Relaxed structures: Lu2RhCuGe4

A uniaxial stress strained Lu2RhCuGe4 along [010]. Positive strain is tensile. Indices refer to the conventional cell of the ordered crystal (Amm2). The atoms and the rest of the lattice relaxed, so that the only stress is the imposed one.

Lu2RhCuGe4 (Amm2), relaxed in r2SCAN (VASP):
{"group": "Amm2", "cell": {"a": 4.266, "b": 3.958, "c": 17.174}, "sites": [["Cu", "2b", 0.5, 0, 0.4434], ["Ge", "2a", 0, 0, 0.3684], ["Ge", "2a", 0, 0, 0.6482], ["Ge", "2b", 0.5, 0, 0.5764], ["Ge", "2b", 0.5, 0, 0.8586], ["Lu", "2a", 0, 0, 0.0005], ["Lu", "2b", 0.5, 0, 0.2128], ["Rh", "2a", 0, 0, 0.7865]]}

Lu2RhCuGe4 (Amm2), -1% uniaxial strain along [010], relaxed in r2SCAN (VASP):
{"group": "Amm2", "cell": {"a": 4.279, "b": 3.918, "c": 17.226}, "sites": [["Cu", "2b", 0.5, 0, 0.5563], ["Ge", "2a", 0, 0, 0.3521], ["Ge", "2a", 0, 0, 0.631], ["Ge", "2b", 0.5, 0, 0.1421], ["Ge", "2b", 0.5, 0, 0.4236], ["Lu", "2a", 0, 0, 0.9988], ["Lu", "2b", 0.5, 0, 0.7873], ["Rh", "2a", 0, 0, 0.214]]}

Lu2RhCuGe4 (Amm2), -1% uniaxial strain along [010], relaxed in PBEsol (VASP):
{"group": "Amm2", "cell": {"a": 4.27, "b": 3.845, "c": 17.258}, "sites": [["Cu", "2b", 0.5, 0, 0.5557], ["Ge", "2a", 0, 0, 0.3527], ["Ge", "2a", 0, 0, 0.63], ["Ge", "2b", 0.5, 0, 0.1431], ["Ge", "2b", 0.5, 0, 0.4237], ["Lu", "2a", 0, 0, 0.9975], ["Lu", "2b", 0.5, 0, 0.7873], ["Rh", "2a", 0, 0, 0.2152]]}

Lu2RhCuGe4 (Amm2), -2% uniaxial strain along [010], relaxed in r2SCAN (VASP):
{"group": "Amm2", "cell": {"a": 4.291, "b": 3.879, "c": 17.285}, "sites": [["Cu", "2b", 0.5, 0, 0.5559], ["Ge", "2a", 0, 0, 0.3525], ["Ge", "2a", 0, 0, 0.6304], ["Ge", "2b", 0.5, 0, 0.1427], ["Ge", "2b", 0.5, 0, 0.4236], ["Lu", "2a", 0, 0, 0.998], ["Lu", "2b", 0.5, 0, 0.7875], ["Rh", "2a", 0, 0, 0.2146]]}

Lu2RhCuGe4 (Amm2), -2% uniaxial strain along [010], relaxed in PBEsol (VASP):
{"group": "Amm2", "cell": {"a": 4.273, "b": 3.806, "c": 17.343}, "sites": [["Cu", "2b", 0.5, 0, 0.5553], ["Ge", "2a", 0, 0, 0.353], ["Ge", "2a", 0, 0, 0.6295], ["Ge", "2b", 0.5, 0, 0.1436], ["Ge", "2b", 0.5, 0, 0.4237], ["Lu", "2a", 0, 0, 0.9966], ["Lu", "2b", 0.5, 0, 0.7875], ["Rh", "2a", 0, 0, 0.216]]}

Lu2RhCuGe4 (Amm2), -3% uniaxial strain along [010], relaxed in r2SCAN (VASP):
{"group": "Amm2", "cell": {"a": 4.294, "b": 3.839, "c": 17.372}, "sites": [["Cu", "2b", 0.5, 0, 0.5555], ["Ge", "2a", 0, 0, 0.3528], ["Ge", "2a", 0, 0, 0.63], ["Ge", "2b", 0.5, 0, 0.1432], ["Ge", "2b", 0.5, 0, 0.4237], ["Lu", "2a", 0, 0, 0.997], ["Lu", "2b", 0.5, 0, 0.7877], ["Rh", "2a", 0, 0, 0.2154]]}

Lu2RhCuGe4 (Amm2), -3% uniaxial strain along [010], relaxed in PBEsol (VASP):
{"group": "Amm2", "cell": {"a": 4.276, "b": 3.767, "c": 17.43}, "sites": [["Cu", "2b", 0.5, 0, 0.5548], ["Ge", "2a", 0, 0, 0.3533], ["Ge", "2a", 0, 0, 0.6291], ["Ge", "2b", 0.5, 0, 0.144], ["Ge", "2b", 0.5, 0, 0.4238], ["Lu", "2a", 0, 0, 0.9957], ["Lu", "2b", 0.5, 0, 0.7876], ["Rh", "2a", 0, 0, 0.2168]]}

Lu2RhCuGe4 (Amm2), -3% uniaxial strain along [010], other dimensions held, relaxed in r2SCAN (VASP):
{"group": "Amm2", "cell": {"a": 4.266, "b": 3.839, "c": 17.171}, "sites": [["Cu", "2b", 0.5, 0, 0.5558], ["Ge", "2a", 0, 0, 0.353], ["Ge", "2a", 0, 0, 0.6298], ["Ge", "2b", 0.5, 0, 0.1428], ["Ge", "2b", 0.5, 0, 0.4236], ["Lu", "2a", 0, 0, 0.9973], ["Lu", "2b", 0.5, 0, 0.7878], ["Rh", "2a", 0, 0, 0.215]]}

Lu2RhCuGe4 (Amm2), -3% uniaxial strain along [010], other dimensions held, relaxed in PBEsol (VASP):
{"group": "Amm2", "cell": {"a": 4.262, "b": 3.767, "c": 17.186}, "sites": [["Cu", "2b", 0.5, 0, 0.5553], ["Ge", "2a", 0, 0, 0.3536], ["Ge", "2a", 0, 0, 0.6288], ["Ge", "2b", 0.5, 0, 0.1438], ["Ge", "2b", 0.5, 0, 0.4236], ["Lu", "2a", 0, 0, 0.9962], ["Lu", "2b", 0.5, 0, 0.7876], ["Rh", "2a", 0, 0, 0.2162]]}
